TaTi2Ni2Si3 (Pm)

TaTi2Ni2Si3 was built from HfTi2Ni2Si3 (Pm; itself made from TiSi by substitution) by replacing Hf by Ta.

How was it computed?
VASP relaxed the cell in PBEsol, with PBE PAW potentials (Si, Ti_sv, Ni, Ta_pv), a 450 eV cutoff, Gaussian smearing of 0.1 eV. A copy was also relaxed with LAK (VASP).

Computing times, on virtual CPUs of a shared server
Method | k-points | One run
PBEsol (VASP) | 9×11×6 | 2.2 min on 4 CPUs
LAK (VASP) | 9×11×6 | 3.6 min on 16 CPUs
One run is the wall time to compute the 8-atom cell from scratch, at fixed geometry with those k-points, plus any analysis of its bands, orbitals and charges, which differs between methods.

The density of states is a broadened average over interpolated bands, and can be 20% or more from the value at the Fermi level itself. The properties listed below are for a state with no moment on Ni.

Where are the atoms?
The crystal is monoclinic (Pm). Its primitive cell in POSCAR format:
TaTi2Ni2Si3
1.0
0 4.425 0.0238
3.4704 0 0
0 0.6189 -7.1444
Si Ti Ni Ta
3 2 2 1
Direct
0.8133 0.5 0.5346
0.1666 0 0.4676
0.7935 0.5 0.9827
0.3176 0.5 0.7077
0.6653 0 0.2844
0.8237 0 0.756
0.1319 0.5 0.2605
0.288 0 0.0065

What does the calculation predict?
Property | PBEsol | LAK
Formation energy (eV/atom) | −0.456 | n/a
Volume per atom (Å³) | 13.72 | 14.34
Density of states at E_F (states/eV per atom) | 0.85 | 0.73

It has no band gap in PBEsol, and the states at the Fermi level are mainly Ti d and Ni d. Local-orbital vdW-DF in the program SIESTA disagrees on the formation energy, giving −0.284 eV/atom. The machine-learned potential SevenNet-l3i5 has no result, as it relaxes the parent to another structure.